Relaxed structures: FeTa2O6

Films of FeTa2O6 with (010) faces were cut to different thicknesses. Each has the bulk's composition, and bare surfaces. Indices refer to the conventional cell of the ordered crystal (C2/m). The in-plane lattice was held at the bulk's, and all atoms relaxed.

FeTa2O6 (C2/m), spin-polarized, relaxed in r2SCAN:
{"group": "C2/m", "cell": {"a": 9.805, "b": 3.774, "c": 6.598, "beta": 114.71}, "sites": [["Fe", "2a", 0, 0, 0], ["O", "4i", 0.0137, 0, 0.7076], ["O", "4i", 0.153, 0.5, 0.0925], ["O", "4i", 0.1953, 0.5, 0.5663], ["Ta", "4i", 0.1832, 0, 0.6452]]}

The (010) surface of FeTa2O6 (C2/m), 3.8 Å film, spin-polarized, relaxed in PBEsol:
18
Lattice="9.205 -0.0001 0 -1.7448 6.3107 0 0 0 14.8813" pbc="T T F"
O 6.632 2.221 6.328
O 0.828 4.09 6.328
O 1.46 0.411 6.433
O 6 5.9 6.433
O 4.197 1.252 6.587
O 3.263 5.058 6.587
Ta 6.121 0.33 6.815
Ta 1.34 5.981 6.815
Fe 3.73 3.155 7.325
Fe 0 0 7.557
Ta 6.815 2.826 8.066
Ta 0.646 3.485 8.066
O -0.467 1.903 8.295
O 7.927 4.408 8.295
O 2.27 2.745 8.449
O 5.19 3.566 8.449
O 6.303 0.935 8.553
O 1.157 5.376 8.553

The (010) surface of FeTa2O6 (C2/m), 3.8 Å film, spin-polarized, relaxed in HSE06:
18
Lattice="9.2618 -0.0263 0 -1.7734 6.4023 0 0 0 14.8813" pbc="T T F"
O 6.639 2.245 6.347
O 0.849 4.131 6.347
O 1.512 0.375 6.407
O 5.977 6.001 6.407
O 4.215 1.214 6.595
O 3.274 5.162 6.595
Ta 6.155 0.335 6.799
Ta 1.333 6.041 6.799
Fe 3.744 3.188 7.298
Fe 0 0 7.583
Ta 6.851 2.827 8.083
Ta 0.637 3.549 8.083
O -0.471 1.974 8.286
O 7.959 4.402 8.286
O 6.367 0.916 8.535
O 2.233 2.813 8.474
O 5.256 3.563 8.474
O 1.122 5.459 8.535

The (010) surface of FeTa2O6 (C2/m), 5.6 Å film, spin-polarized, relaxed in r2SCAN:
27
Lattice="9.2519 -0.0213 0 -1.7682 6.3571 0 0 0 16.7626" pbc="T T F"
O 4.124 1.24 6.13
O 3.36 5.096 6.13
Ta 6.239 0.286 6.56
O 6.704 2.182 6.564
O 0.78 4.154 6.564
Ta 1.245 6.05 6.56
O 1.402 0.39 6.767
Fe 3.742 3.168 6.776
O 6.082 5.946 6.767
Fe 0 0 8.381
O 5.836 0.498 8.381
O -0.428 1.977 8.381
O 2.457 2.866 8.381
Ta 6.794 2.869 8.381
Ta 0.69 3.467 8.381
O 5.027 3.47 8.381
O 7.912 4.359 8.381
O 1.648 5.838 8.381
O 1.402 0.39 9.996
Fe 3.742 3.168 9.987
O 6.082 5.946 9.996
Ta 6.239 0.286 10.203
O 6.704 2.182 10.199
O 0.78 4.154 10.199
Ta 1.245 6.05 10.203
O 4.124 1.24 10.633
O 3.36 5.096 10.633

The (010) surface of FeTa2O6 (C2/m), 5.6 Å film, spin-polarized, relaxed in PBEsol:
27
Lattice="9.205 -0.0001 0 -1.7448 6.3107 0 0 0 16.7626" pbc="T T F"
O 4.108 1.249 6.157
O 3.352 5.061 6.157
O 6.686 2.203 6.543
O 0.774 4.108 6.543
Ta 6.192 0.312 6.566
Ta 1.268 5.998 6.566
O 1.389 0.365 6.852
Fe 3.73 3.155 6.937
O 6.071 5.946 6.852
Fe 0 0 8.381
O 5.78 0.59 8.381
O -0.435 1.957 8.381
O 2.417 2.792 8.381
Ta 6.8 2.833 8.381
Ta 0.66 3.478 8.381
O 5.043 3.519 8.381
O 7.895 4.354 8.381
O 1.68 5.721 8.381
Fe 3.73 3.155 9.826
O 1.389 0.365 9.91
O 6.071 5.946 9.91
Ta 6.192 0.312 10.196
O 6.686 2.203 10.22
O 0.774 4.108 10.22
Ta 1.268 5.998 10.196
O 4.108 1.249 10.606
O 3.352 5.061 10.606

The (010) surface of FeTa2O6 (C2/m), 5.6 Å film, spin-polarized, relaxed in HSE06:
27
Lattice="9.2618 -0.0263 0 -1.7734 6.4023 0 0 0 16.7626" pbc="T T F"
O 4.141 1.23 6.122
O 3.348 5.146 6.122
Ta 6.236 0.282 6.554
O 6.706 2.175 6.578
O 0.782 4.201 6.578
Ta 1.253 6.094 6.554
O 1.418 0.392 6.704
O 6.07 5.984 6.704
Fe 3.744 3.188 6.775
Fe 0 0 8.381
O 5.865 0.462 8.381
O -0.421 2.006 8.381
O 2.44 2.907 8.381
Ta 6.809 2.872 8.381
Ta 0.679 3.504 8.381
O 5.048 3.469 8.381
O 7.909 4.37 8.381
O 1.624 5.914 8.381
Fe 3.744 3.188 9.987
O 1.418 0.392 10.059
O 6.07 5.984 10.059
Ta 6.236 0.282 10.208
O 6.706 2.175 10.185
O 0.782 4.201 10.185
Ta 1.253 6.094 10.208
O 4.141 1.23 10.64
O 3.348 5.146 10.64

The (010) surface of FeTa2O6 (C2/m), 7.5 Å film, spin-polarized, relaxed in r2SCAN:
36
Lattice="9.2519 -0.0213 0 -1.7682 6.3571 0 0 0 18.6438" pbc="T T F"
O 4.13 1.23 6.327
O 3.353 5.106 6.327
O 6.655 2.208 6.414
O 0.829 4.128 6.414
Ta 6.227 0.299 6.673
O 1.405 0.401 6.718
O 6.078 5.935 6.718
Ta 1.257 6.037 6.673
Fe 3.742 3.168 6.924
O -0.45 1.961 8.249
Ta 6.775 2.898 8.192
Ta 0.708 3.438 8.192
O 7.934 4.375 8.249
Fe 0 0 8.262
O 2.416 2.817 8.447
O 5.068 3.519 8.447
O 6.082 0.764 8.484
O 1.402 5.572 8.484
O 1.326 0.351 10.197
O 6.912 2.383 10.159
O 0.572 3.953 10.159
O 6.157 5.985 10.197
O 4.192 1.207 10.395
Fe 3.742 3.168 10.382
O 3.292 5.129 10.395
Ta 6.218 0.248 10.452
Ta 1.265 6.087 10.452
Fe 0 0 11.72
O 2.336 2.767 11.926
O 5.147 3.569 11.926
Ta 6.767 2.848 11.971
Ta 0.717 3.488 11.971
O 6.339 0.938 12.23
O 1.145 5.397 12.23
O -0.388 1.938 12.317
O 7.872 4.397 12.317

The (010) surface of FeTa2O6 (C2/m), 7.5 Å film, spin-polarized, relaxed in PBEsol:
36
Lattice="9.205 -0.0001 0 -1.7448 6.3107 0 0 0 18.6438" pbc="T T F"
O 4.109 1.245 6.346
O 3.351 5.066 6.346
O 6.621 2.222 6.408
O 0.839 4.089 6.408
Ta 6.18 0.318 6.683
Ta 1.28 5.992 6.683
O 1.387 0.395 6.787
O 6.073 5.916 6.787
Fe 3.73 3.155 7.047
Fe 0 0 8.229
Ta 6.746 2.896 8.191
Ta 0.714 3.414 8.191
O -0.461 1.94 8.251
O 7.921 4.371 8.251
O 6.031 0.793 8.49
O 2.426 2.788 8.519
O 5.035 3.523 8.519
O 1.43 5.518 8.49
O 1.305 0.368 10.125
O 6.156 5.943 10.125
O 6.904 2.363 10.154
O 0.556 3.948 10.154
O 4.191 1.216 10.393
Fe 3.73 3.155 10.415
O 3.269 5.095 10.393
Ta 6.189 0.259 10.453
Ta 1.271 6.052 10.453
Fe 0 0 11.597
O 2.343 2.761 11.857
O 5.117 3.55 11.857
Ta 6.755 2.837 11.96
Ta 0.705 3.474 11.96
O 6.314 0.933 12.236
O 1.146 5.377 12.236
O -0.379 1.911 12.297
O 7.84 4.4 12.297
